Relaxed structures: Si

In pure Si, one Si atom in 36 was replaced by B, P or In. All runs used one cell of 36 atoms, in which the atoms and the lattice relaxed.

B substituting for Si in Si (P63/mmc), 1 in 36, relaxed in r2SCAN (VASP):
{"group": "R3m", "cell": {"a": 11.375, "c": 18.895}, "sites": [["B", "3a", 0, 0, 0.7992], ["Si", "3a", 0, 0, 0.132], ["Si", "3a", 0, 0, 0.2563], ["Si", "3a", 0, 0, 0.4655], ["Si", "3a", 0, 0, 0.5894], ["Si", "3a", 0, 0, 0.9093], ["Si", "9b", 0.099, 0.198, 0.7615], ["Si", "9b", 0.1086, 0.2172, 0.9634], ["Si", "9b", 0.1099, 0.2198, 0.6359], ["Si", "9b", 0.1105, 0.5552, 0.0901], ["Si", "9b", 0.1108, 0.5554, 0.9658], ["Si", "9b", 0.1108, 0.2217, 0.0885], ["Si", "18c", 0.0006, 0.3349, 0.2568], ["Si", "18c", 0.0015, 0.3302, 0.7986]]}

B substituting for Si in Si (P63/mmc), 1 in 36, relaxed in PBEsol (GPAW):
{"group": "R3m", "cell": {"a": 11.371, "c": 18.884}, "sites": [["B", "3a", 0, 0, 0.7992], ["Si", "3a", 0, 0, 0.1321], ["Si", "3a", 0, 0, 0.2564], ["Si", "3a", 0, 0, 0.4655], ["Si", "3a", 0, 0, 0.5894], ["Si", "3a", 0, 0, 0.9087], ["Si", "9b", 0.0984, 0.1969, 0.7618], ["Si", "9b", 0.1083, 0.2167, 0.9632], ["Si", "9b", 0.1099, 0.2198, 0.6363], ["Si", "9b", 0.1103, 0.5551, 0.0902], ["Si", "9b", 0.1107, 0.5554, 0.9659], ["Si", "9b", 0.1108, 0.2217, 0.0884], ["Si", "18c", 0.0006, 0.3351, 0.2568], ["Si", "18c", 0.0019, 0.3301, 0.7985]]}

P substituting for Si in Si (P63/mmc), 1 in 36, relaxed in r2SCAN (VASP):
{"group": "R3m", "cell": {"a": 11.496, "c": 18.864}, "sites": [["P", "3a", 0, 0, 0.1311], ["Si", "3a", 0, 0, 0.2555], ["Si", "3a", 0, 0, 0.465], ["Si", "3a", 0, 0, 0.59], ["Si", "3a", 0, 0, 0.799], ["Si", "3a", 0, 0, 0.9241], ["Si", "9b", 0.1103, 0.5552, 0.9636], ["Si", "9b", 0.1106, 0.2212, 0.4225], ["Si", "9b", 0.1107, 0.2214, 0.966], ["Si", "9b", 0.1107, 0.2215, 0.757], ["Si", "9b", 0.1108, 0.2215, 0.632], ["Si", "9b", 0.1109, 0.5554, 0.758], ["Si", "18c", 0.0003, 0.3325, 0.7989], ["Si", "18c", 0.0012, 0.3338, 0.5907]]}

P substituting for Si in Si (P63/mmc), 1 in 36, relaxed in PBEsol (GPAW):
{"group": "R3m", "cell": {"a": 11.499, "c": 18.843}, "sites": [["P", "3a", 0, 0, 0.131], ["Si", "3a", 0, 0, 0.2554], ["Si", "3a", 0, 0, 0.4648], ["Si", "3a", 0, 0, 0.59], ["Si", "3a", 0, 0, 0.7991], ["Si", "3a", 0, 0, 0.9243], ["Si", "9b", 0.1103, 0.5551, 0.9633], ["Si", "9b", 0.1105, 0.2211, 0.4224], ["Si", "9b", 0.1107, 0.2214, 0.9661], ["Si", "9b", 0.1107, 0.2214, 0.757], ["Si", "9b", 0.1107, 0.2214, 0.632], ["Si", "9b", 0.1109, 0.5555, 0.7583], ["Si", "18c", 0.0002, 0.3323, 0.7989], ["Si", "18c", 0.0014, 0.3339, 0.5908]]}

In substituting for Si in Si (P63/mmc), 1 in 36, relaxed in r2SCAN (VASP):
{"group": "R3m", "cell": {"a": 11.524, "c": 19.176}, "sites": [["In", "3a", 0, 0, 0.1339], ["Si", "3a", 0, 0, 0.2651], ["Si", "3a", 0, 0, 0.4662], ["Si", "3a", 0, 0, 0.5904], ["Si", "3a", 0, 0, 0.7989], ["Si", "3a", 0, 0, 0.9233], ["Si", "9b", 0.0966, 0.5483, 0.7519], ["Si", "9b", 0.1082, 0.5541, 0.63], ["Si", "9b", 0.1093, 0.5547, 0.0916], ["Si", "9b", 0.1103, 0.5551, 0.9686], ["Si", "9b", 0.1104, 0.5552, 0.4231], ["Si", "9b", 0.1105, 0.5552, 0.2988], ["Si", "18c", 0.0001, 0.3328, 0.4657], ["Si", "18c", 0.0006, 0.3354, 0.9227]]}

In substituting for Si in Si (P63/mmc), 1 in 36, relaxed in PBEsol (GPAW):
{"group": "R3m", "cell": {"a": 11.521, "c": 19.155}, "sites": [["In", "3a", 0, 0, 0.1339], ["Si", "3a", 0, 0, 0.265], ["Si", "3a", 0, 0, 0.4661], ["Si", "3a", 0, 0, 0.5904], ["Si", "3a", 0, 0, 0.7987], ["Si", "3a", 0, 0, 0.9232], ["Si", "9b", 0.0975, 0.5488, 0.752], ["Si", "9b", 0.1084, 0.5542, 0.6298], ["Si", "9b", 0.1092, 0.5546, 0.0919], ["Si", "9b", 0.1103, 0.5551, 0.9687], ["Si", "9b", 0.1104, 0.5552, 0.2987], ["Si", "9b", 0.1104, 0.5552, 0.4231], ["Si", "18c", 0.0005, 0.3338, 0.1323], ["Si", "18c", 0.0006, 0.3356, 0.9227]]}
